Relaxed structures: Na2CoSnO4

One point defect at a time was put into Na2CoSnO4: O vacancy (next to 2 Co, 3 Na and 1 Sn); Co vacancy; Sn vacancy. The perfect cell has 32 atoms. Its lattice was held, and the atoms relaxed.

A neutral O vacancy (next to 2 Co, 3 Na and 1 Sn) in Na2CoSnO4 (C2/m), 32-atom cell, spin-polarized, relaxed in PBE:
31
Lattice="-5.4936 -4.7192 0.0305 -4.5769 1.5731 -5.434 0.9168 -6.2922 -5.4645" pbc="T T T"
O -4.818 -4.718 -10.01
Na -6.65 -6.257 -9.575
O -8.308 -7.779 -8.846
Sn -4.03 -4.721 -7.961
O -5.405 -9.465 -7.534
O -5.465 -6.365 -7.511
O -5.477 -3.059 -7.498
Na -7.041 -7.839 -6.758
Na -1.49 -6.364 -6.769
Na -7.061 -4.721 -6.731
O -3.369 -7.811 -6.212
O -8.839 -3.148 -6.188
O -3.372 -1.617 -6.214
Co -4.655 -6.369 -5.475
Co -4.667 -3.063 -5.476
Co -4.58 -9.468 -5.391
Co -4.565 0.028 -5.392
O -5.852 -7.883 -4.663
O -5.678 -4.72 -4.737
O -5.836 -1.559 -4.654
Na -2.104 -1.601 -4.177
Na -2.056 -4.745 -4.071
Na -7.624 -3.137 -4.127
O -3.754 -6.294 -3.375
O -3.757 -3.143 -3.37
O -3.712 -0.083 -3.4
Sn -5.012 -4.717 -2.718
Sn 0.445 -3.148 -2.748
Sn -5.046 -1.569 -2.716
O -0.812 -1.552 -2.109
Na -2.51 -3.114 -1.266

A neutral Co vacancy in Na2CoSnO4 (C2/m), 32-atom cell, spin-polarized, relaxed in PBE:
{"group": "P-1", "cell": {"a": 7.242, "b": 7.277, "c": 8.384, "alpha": 75.18, "beta": 66.21, "gamma": 70.54}, "sites": [["Co", "1f", 0.5, 0, 0.5], ["Co", "2i", 0.2426, 0.2586, 0.2411], ["Na", "2i", 0.0639, 0.9169, 0.813], ["Na", "2i", 0.1906, 0.8271, 0.4283], ["Na", "2i", 0.296, 0.6754, 0.0572], ["Na", "2i", 0.4326, 0.5753, 0.6961], ["O", "2i", 0.0612, 0.6562, 0.6982], ["O", "2i", 0.0668, 0.2139, 0.8778], ["O", "2i", 0.1916, 0.519, 0.3569], ["O", "2i", 0.2106, 0.1162, 0.5155], ["O", "2i", 0.3043, 0.9844, 0.1393], ["O", "2i", 0.3565, 0.3597, 0.9931], ["O", "2i", 0.4364, 0.8847, 0.7489], ["O", "2i", 0.4432, 0.2851, 0.615], ["Sn", "2i", 0.1267, 0.3815, 0.6281], ["Sn", "2i", 0.3719, 0.1329, 0.8767]]}

A neutral Sn vacancy in Na2CoSnO4 (C2/m), 32-atom cell, spin-polarized, relaxed in PBE:
{"group": "P-1", "cell": {"a": 7.242, "b": 7.277, "c": 8.384, "alpha": 75.18, "beta": 66.21, "gamma": 70.54}, "sites": [["Co", "2i", 0.13, 0.3944, 0.1333], ["Co", "2i", 0.3264, 0.1547, 0.3855], ["Na", "2i", 0.0739, 0.912, 0.3145], ["Na", "2i", 0.1883, 0.8125, 0.9129], ["Na", "2i", 0.2959, 0.6974, 0.5613], ["Na", "2i", 0.4341, 0.5482, 0.1942], ["O", "2i", 0.0686, 0.2138, 0.3677], ["O", "2i", 0.0837, 0.6356, 0.1944], ["O", "2i", 0.1892, 0.1048, 0.0075], ["O", "2i", 0.1932, 0.5072, 0.8531], ["O", "2i", 0.2809, 0.0136, 0.6342], ["O", "2i", 0.3497, 0.3681, 0.4758], ["O", "2i", 0.432, 0.8563, 0.2622], ["O", "2i", 0.4419, 0.2575, 0.109], ["Sn", "1d", 0.5, 0, 0], ["Sn", "2i", 0.2508, 0.2563, 0.7412]]}
